Relaxed structures: TiPtNi2Si4

Hydrostatic pressure was applied to TiPtNi2Si4. The atoms and the lattice relaxed at each pressure.

TiPtNi2Si4 (Pm), relaxed in LDA (VASP):
{"group": "Pm", "cell": {"a": 5.577, "b": 3.056, "c": 6.242, "beta": 90.8}, "sites": [["Ni", "1a", 0.0046, 0, 0.8055], ["Ni", "1b", 0.9868, 0.5, 0.1931], ["Pt", "1b", 0.4998, 0.5, 0.3155], ["Si", "1a", 0.1663, 0, 0.4234], ["Si", "1a", 0.6919, 0, 0.0564], ["Si", "1b", 0.3011, 0.5, 0.9519], ["Si", "1b", 0.8454, 0.5, 0.5628], ["Ti", "1a", 0.504, 0, 0.6914]]}

TiPtNi2Si4 (Pm), at 5 GPa, relaxed in LDA (VASP):
{"group": "Pm", "cell": {"a": 5.572, "b": 2.971, "c": 6.231, "beta": 90.8}, "sites": [["Ni", "1a", 0.006, 0, 0.8078], ["Ni", "1b", 0.9865, 0.5, 0.1909], ["Pt", "1b", 0.5, 0.5, 0.3152], ["Si", "1a", 0.166, 0, 0.426], ["Si", "1a", 0.6921, 0, 0.0522], ["Si", "1b", 0.3026, 0.5, 0.9543], ["Si", "1b", 0.8438, 0.5, 0.5618], ["Ti", "1a", 0.5031, 0, 0.6918]]}

TiPtNi2Si4 (Pm), at 10 GPa, relaxed in LDA (VASP):
{"group": "Pm", "cell": {"a": 5.574, "b": 2.88, "c": 6.243, "beta": 90.88}, "sites": [["Ni", "1a", 0.0066, 0, 0.8094], ["Ni", "1b", 0.9872, 0.5, 0.1897], ["Pt", "1b", 0.5003, 0.5, 0.3142], ["Si", "1a", 0.1662, 0, 0.4296], ["Si", "1a", 0.693, 0, 0.0477], ["Si", "1b", 0.3032, 0.5, 0.9569], ["Si", "1b", 0.8415, 0.5, 0.5599], ["Ti", "1a", 0.502, 0, 0.6928]]}

TiPtNi2Si4 (Pm), at 15 GPa, relaxed in LDA (VASP):
{"group": "Pm", "cell": {"a": 5.568, "b": 2.805, "c": 6.256, "beta": 90.98}, "sites": [["Ni", "1a", 0.0065, 0, 0.8106], ["Ni", "1b", 0.9879, 0.5, 0.1891], ["Pt", "1b", 0.501, 0.5, 0.3128], ["Si", "1a", 0.1667, 0, 0.4327], ["Si", "1a", 0.6938, 0, 0.0437], ["Si", "1b", 0.3033, 0.5, 0.9589], ["Si", "1b", 0.8399, 0.5, 0.5586], ["Ti", "1a", 0.5009, 0, 0.6935]]}
